Relaxed structures: Ti3PtSi4

In Ti3PtSi4, one Ti atom in 12 (site 3 of 3) was replaced by Mo, Ta or W. All runs used one cell of 32 atoms, in which the atoms and the lattice relaxed.

Mo substituting for Ti (site 3 of 3) in Ti3PtSi4 (Pm), 1 in 12, relaxed in r2SCAN:
32
Lattice="-4.8235 0 -6.3719 4.9732 0 -6.4858 -4.8983 -7.4535 0.057" pbc="T T T"
Mo -4.156 -5.59 -11.494
Ti -1.629 -3.719 -10.755
Si -4.058 -7.452 -9.81
Si -4.058 -3.729 -9.81
Si -5.492 -5.59 -9.297
Si -0.575 -1.869 -9.284
Pt 1.985 -1.842 -8.651
Pt -2.913 -1.884 -8.594
Pt -2.949 -5.59 -8.5
Ti -5.519 -7.4 -7.485
Ti -5.519 -3.78 -7.485
Ti -0.606 -3.746 -7.531
Si 1.783 -3.786 -6.817
Si 1.826 -0.006 -6.792
Si -8.014 -7.394 -6.703
Si -3.073 -3.721 -6.735
Si 3.201 -1.911 -6.189
Si -1.698 -1.816 -6.132
Si -6.63 -5.59 -5.994
Si -1.633 -5.59 -6.025
Ti 0.649 -1.882 -5.256
Ti -4.26 -5.59 -5.219
Ti -4.25 -1.844 -5.199
Ti -1.725 -3.626 -4.368
Ti 3.173 -0.101 -4.424
Ti -1.704 -0.008 -4.327
Si 0.79 -0.016 -3.48
Si -4.109 -3.711 -3.423
Si -0.65 -1.857 -2.855
Si -5.584 -5.59 -2.804
Pt -3.003 -5.59 -2.326
Ti -5.579 -7.435 -1.045

Mo substituting for Ti (site 3 of 3) in Ti3PtSi4 (Pm), 1 in 12, relaxed in PBEsol:
32
Lattice="-4.8085 0 -6.2404 4.9929 0 -6.3785 -4.9007 -7.4633 0.0691" pbc="T T T"
Mo -4.109 -5.598 -11.273
Ti -1.608 -3.674 -10.545
Si 0.874 -0.01 -9.688
Si -4.027 -3.722 -9.619
Si -5.489 -5.598 -9.137
Si -0.544 -1.873 -9.091
Pt -2.931 -5.598 -8.358
Pt -2.888 -1.879 -8.38
Pt 2.012 -1.852 -8.449
Ti -0.599 -3.778 -7.399
Ti -5.511 -7.392 -7.337
Ti -5.511 -3.803 -7.337
Si 1.793 -3.814 -6.696
Si -3.066 -7.453 -6.595
Si -8.008 -7.381 -6.557
Si -3.066 -3.742 -6.595
Si 3.227 -1.906 -6.107
Si -1.674 -1.825 -6.037
Si -1.611 -5.598 -5.875
Si -6.598 -5.598 -5.827
Ti 0.677 -1.891 -5.196
Ti -4.226 -5.598 -5.116
Ti -4.223 -1.841 -5.127
Ti -1.713 -3.602 -4.264
Ti 3.187 -0.129 -4.334
Ti -1.7 -0.058 -4.236
Si -4.1 -3.709 -3.355
Si 0.801 -0.023 -3.424
Si -5.598 -5.598 -2.779
Si -0.636 -1.859 -2.781
Pt -3.001 -5.598 -2.259
Ti -5.592 -7.417 -1.02

Ta substituting for Ti (site 3 of 3) in Ti3PtSi4 (Pm), 1 in 12, relaxed in r2SCAN:
32
Lattice="-4.8348 0 -6.4257 4.9811 0 -6.5374 -4.908 -7.4329 0.0559" pbc="T T T"
Ta -4.183 -5.575 -11.649
Ti -1.651 -3.739 -10.866
Si -4.065 -3.713 -9.865
Si 0.843 -0.003 -9.92
Si -0.596 -1.864 -9.374
Si -5.493 -5.575 -9.32
Pt 1.983 -1.854 -8.773
Pt -2.925 -1.862 -8.717
Pt -2.921 -5.575 -8.624
Ti -0.607 -3.711 -7.583
Ti -5.525 -7.426 -7.541
Ti -5.525 -3.724 -7.541
Si 1.811 -3.735 -6.887
Si 1.814 -0.023 -6.853
Si -8.005 -7.414 -6.775
Si -3.094 -3.694 -6.797
Si 3.215 -1.883 -6.19
Si -6.609 -5.575 -6.09
Si -1.706 -5.575 -6.138
Si -1.693 -1.834 -6.134
Ti 0.648 -1.873 -5.255
Ti -4.272 -5.575 -5.218
Ti -4.26 -1.844 -5.2
Ti 3.183 -0.026 -4.46
Ti -1.725 -3.69 -4.405
Ti -6.632 -7.41 -4.328
Si 0.77 -0.008 -3.492
Si -4.138 -3.709 -3.436
Si -0.669 -1.852 -2.892
Si -5.578 -5.575 -2.821
Pt -2.998 -5.575 -2.328
Ti -0.681 -0.005 -1.101

Ta substituting for Ti (site 3 of 3) in Ti3PtSi4 (Pm), 1 in 12, relaxed in PBEsol:
32
Lattice="-4.8097 0 -6.2672 5.028 0 -6.431 -4.9189 -7.4397 0.0819" pbc="T T T"
Ta -4.118 -5.58 -11.406
Ti -1.602 -3.746 -10.628
Si 0.91 -0.006 -9.716
Si -4.009 -3.713 -9.635
Si -0.541 -1.87 -9.189
Si -5.447 -5.58 -9.102
Pt 2.057 -1.861 -8.584
Pt -2.862 -1.859 -8.502
Pt -2.864 -5.58 -8.428
Ti -5.511 -3.719 -7.364
Ti -0.591 -3.717 -7.432
Ti -0.592 -0.001 -7.446
Si 1.834 -3.733 -6.761
Si 1.834 -0.023 -6.718
Si -8.004 -7.427 -6.597
Si -3.085 -3.697 -6.636
Si 3.258 -1.88 -6.081
Si -1.682 -5.58 -6.003
Si -1.66 -1.84 -5.999
Si -6.585 -5.58 -5.944
Ti 0.692 -1.879 -5.167
Ti -4.24 -5.58 -5.1
Ti -4.227 -1.841 -5.085
Ti 3.211 -0.021 -4.369
Ti -1.708 -3.699 -4.287
Ti -6.63 -7.414 -4.198
Si 0.799 -0.005 -3.422
Si -4.119 -3.715 -3.34
Si -0.65 -1.85 -2.84
Si -5.568 -5.58 -2.741
Pt -2.969 -5.58 -2.221
Ti -0.701 -0.003 -1.083

W substituting for Ti (site 3 of 3) in Ti3PtSi4 (Pm), 1 in 12, relaxed in r2SCAN:
32
Lattice="-4.8308 0 -6.4308 4.9435 0 -6.5163 -4.8871 -7.4295 0.0428" pbc="T T T"
W -4.194 -5.572 -11.629
Ti -1.662 -3.75 -10.832
Si -4.069 -7.404 -9.892
Si -4.069 -3.74 -9.892
Si -5.485 -5.572 -9.365
Si -0.608 -1.859 -9.368
Pt 1.945 -1.828 -8.753
Pt -2.942 -1.887 -8.711
Pt -2.952 -5.572 -8.46
Ti -5.52 -7.393 -7.554
Ti -5.52 -3.751 -7.554
Ti -0.62 -3.703 -7.573
Si 1.766 -3.766 -6.873
Si -8.009 -7.378 -6.787
Si -3.088 -3.676 -6.777
Si 1.799 -0.039 -6.82
Si 3.179 -1.919 -6.19
Si -6.637 -5.572 -6.079
Si -1.67 -5.572 -6.097
Si -1.708 -1.796 -6.147
Ti -4.271 -5.572 -5.262
Ti 0.631 -1.88 -5.271
Ti -4.257 -1.835 -5.228
Ti 3.159 -0.075 -4.459
Ti -1.729 -3.639 -4.416
Ti -6.606 -7.394 -4.316
Si -4.117 -3.701 -3.461
Si 0.77 -0.014 -3.503
Si -0.665 -1.856 -2.895
Si -5.578 -5.572 -2.813
Pt -2.99 -5.572 -2.392
Ti -0.676 -0.012 -1.1

W substituting for Ti (site 3 of 3) in Ti3PtSi4 (Pm), 1 in 12, relaxed in PBEsol:
32
Lattice="-4.8029 0 -6.2623 4.987 0 -6.3997 -4.8949 -7.4505 0.0687" pbc="T T T"
W -4.117 -5.588 -11.34
Ti -1.612 -3.71 -10.586
Si -4.017 -7.448 -9.643
Si -4.017 -3.728 -9.643
Si -5.463 -5.588 -9.154
Si -0.547 -1.872 -9.141
Pt 2.015 -1.845 -8.506
Pt -2.879 -1.88 -8.438
Pt -2.913 -5.588 -8.338
Ti -5.503 -7.397 -7.366
Ti -5.503 -3.778 -7.366
Ti -0.598 -3.752 -7.413
Si 1.791 -3.795 -6.73
Si 1.825 -0.011 -6.679
Si -7.999 -7.38 -6.593
Si -3.07 -3.714 -6.61
Si 3.222 -1.911 -6.105
Si -1.673 -1.815 -6.037
Si -6.595 -5.588 -5.884
Si -1.636 -5.588 -5.917
Ti 0.675 -1.891 -5.191
Ti -4.231 -5.588 -5.129
Ti -4.22 -1.834 -5.123
Ti 3.186 -0.107 -4.356
Ti -1.709 -3.618 -4.287
Ti -1.704 -0.015 -4.255
Si -4.096 -3.707 -3.364
Si 0.799 -0.018 -3.433
Si -5.577 -5.588 -2.763
Si -0.639 -1.853 -2.81
Pt -2.981 -5.588 -2.28
Ti -5.585 -7.424 -1.014
